Relaxed structures: CaF2

In CaF2, a fraction x of the Ca atoms was replaced by Pb. Every composition used one cell of 12 atoms with 4 of these sites, and the atoms and the lattice relaxed.

CaF2 (Fm-3m), relaxed in optPBE-vdW (VASP):
{"group": "Fm-3m", "cell": {"a": 5.51}, "sites": [["Ca", "4a", 0, 0, 0], ["F", "8c", 0.25, 0.25, 0.25]]}

CaF2 (Fm-3m), relaxed in r2SCAN+SOC (our DFT code):
{"group": "Fm-3m", "cell": {"a": 5.439}, "sites": [["Ca", "4a", 0, 0, 0], ["F", "8c", 0.25, 0.25, 0.25]]}

CaF2 (Fm-3m), relaxed in PBEsol0 (VASP):
{"group": "Fm-3m", "cell": {"a": 5.406}, "sites": [["Ca", "4a", 0, 0, 0], ["F", "8c", 0.25, 0.25, 0.25]]}

Ca3PbF8 (Pm-3m), relaxed in HSE06 (our DFT code):
{"group": "Pm-3m", "cell": {"a": 5.598}, "sites": [["Ca", "3c", 0, 0.5, 0.5], ["F", "8g", 0.2586, 0.2586, 0.2586], ["Pb", "1a", 0, 0, 0]]}

Ca3PbF8 (Pm-3m), relaxed in optPBE-vdW (VASP):
{"group": "Pm-3m", "cell": {"a": 5.64}, "sites": [["Ca", "3c", 0, 0.5, 0.5], ["F", "8g", 0.259, 0.259, 0.259], ["Pb", "1a", 0, 0, 0]]}

CaPbF4 (P4/mmm), relaxed in HSE06 (our DFT code):
{"group": "P4/mmm", "cell": {"a": 4.016, "c": 5.793}, "sites": [["Ca", "1d", 0.5, 0.5, 0.5], ["F", "4i", 0, 0.5, 0.2683], ["Pb", "1a", 0, 0, 0]]}

CaPbF4 (P4/mmm), relaxed in optPBE-vdW (VASP):
{"group": "P4/mmm", "cell": {"a": 4.042, "c": 5.844}, "sites": [["Ca", "1d", 0.5, 0.5, 0.5], ["F", "4i", 0, 0.5, 0.2691], ["Pb", "1a", 0, 0, 0]]}

CaPbF4 (P4/mmm), relaxed in r2SCAN+SOC (our DFT code):
{"group": "P4/mmm", "cell": {"a": 3.987, "c": 5.775}, "sites": [["Ca", "1d", 0.5, 0.5, 0.5], ["F", "4i", 0, 0.5, 0.2694], ["Pb", "1a", 0, 0, 0]]}

CaPbF4 (P4/mmm), relaxed in PBEsol0 (VASP):
{"group": "P4/mmm", "cell": {"a": 3.965, "c": 5.726}, "sites": [["Ca", "1d", 0.5, 0.5, 0.5], ["F", "4i", 0, 0.5, 0.2684], ["Pb", "1a", 0, 0, 0]]}

CaPb3F8 (Pm-3m), relaxed in HSE06 (our DFT code):
{"group": "Pm-3m", "cell": {"a": 5.835}, "sites": [["Ca", "1b", 0.5, 0.5, 0.5], ["F", "8g", 0.2595, 0.2595, 0.2595], ["Pb", "3d", 0, 0, 0.5]]}

CaPb3F8 (Pm-3m), relaxed in optPBE-vdW (VASP):
{"group": "Pm-3m", "cell": {"a": 5.878}, "sites": [["Ca", "1b", 0.5, 0.5, 0.5], ["F", "8g", 0.26, 0.26, 0.26], ["Pb", "3d", 0, 0, 0.5]]}

PbF2 (Fm-3m), relaxed in HSE06 (our DFT code):
{"group": "Fm-3m", "cell": {"a": 5.952}, "sites": [["F", "8c", 0.25, 0.25, 0.25], ["Pb", "4a", 0, 0, 0]]}

PbF2 (Fm-3m), relaxed in optPBE-vdW (VASP):
{"group": "Fm-3m", "cell": {"a": 5.997}, "sites": [["F", "8c", 0.25, 0.25, 0.25], ["Pb", "4a", 0, 0, 0]]}

PbF2 (Fm-3m), relaxed in r2SCAN+SOC (our DFT code):
{"group": "Fm-3m", "cell": {"a": 5.918}, "sites": [["F", "8c", 0.25, 0.25, 0.25], ["Pb", "4a", 0, 0, 0]]}

PbF2 (Fm-3m), relaxed in PBEsol0 (VASP):
{"group": "Fm-3m", "cell": {"a": 5.874}, "sites": [["F", "8c", 0.25, 0.25, 0.25], ["Pb", "4a", 0, 0, 0]]}
